Computed properties of ZnGe2ZrO5 (P3m1)

This crystal was built from ZnGe2HfO5 (P3m1; itself made from Ge2Sb2Te5 by substitution) by replacing Hf by Zr.

Structure relaxed by rev-vdW-DF2 in the program VASP. Also run on that structure: the hybrid HSE06@PBE (GPAW) and r2SCAN+rVV10 (VASP).

Computing times, on virtual CPUs of a shared server
Method | k-points | One run
rev-vdW-DF2 (VASP) | 10×10×2 | not given
r2SCAN+rVV10 (VASP) | 10×10×2 | not given
HSE06@PBE (GPAW) | 5×5×1 | 2.2 min on 2 CPUs
One run is the wall time to compute the 9-atom cell from scratch, at fixed geometry with those k-points, plus any analysis of its bands, orbitals and charges, which differs between methods.

The crystal is trigonal, P3m1 (No. 156), with a = 3.231 Å, c = 15.088 Å. Its sites are O 1a (0, 0, 0.9694), 1c (2/3, 1/3, 0.7158), 1b (1/3, 2/3, 0.2194), 1b (1/3, 2/3, 0.5858), 1c (2/3, 1/3, 0.3997); Zn 1a (0, 0, 0.3907); Ge 1b (1/3, 2/3, 0.9102), 1c (2/3, 1/3, 0.1607); Zr 1a (0, 0, 0.6484). Zr has 6 O at 2.09 to 2.12 Å; Zn has 3 O at 1.87 Å; Ge has 3 O at 2.06 to 2.07 Å.

Band gap (eV): rev-vdW-DF2 gives 0.29, HSE06@PBE gives 2.09, r2SCAN+rVV10 gives 0.42
Formation energy (eV/atom): rev-vdW-DF2 gives −1.853
Volume per atom (Å³): rev-vdW-DF2 gives 15.15

The rev-vdW-DF2 gap is so narrow that the bands may be crossed or inverted.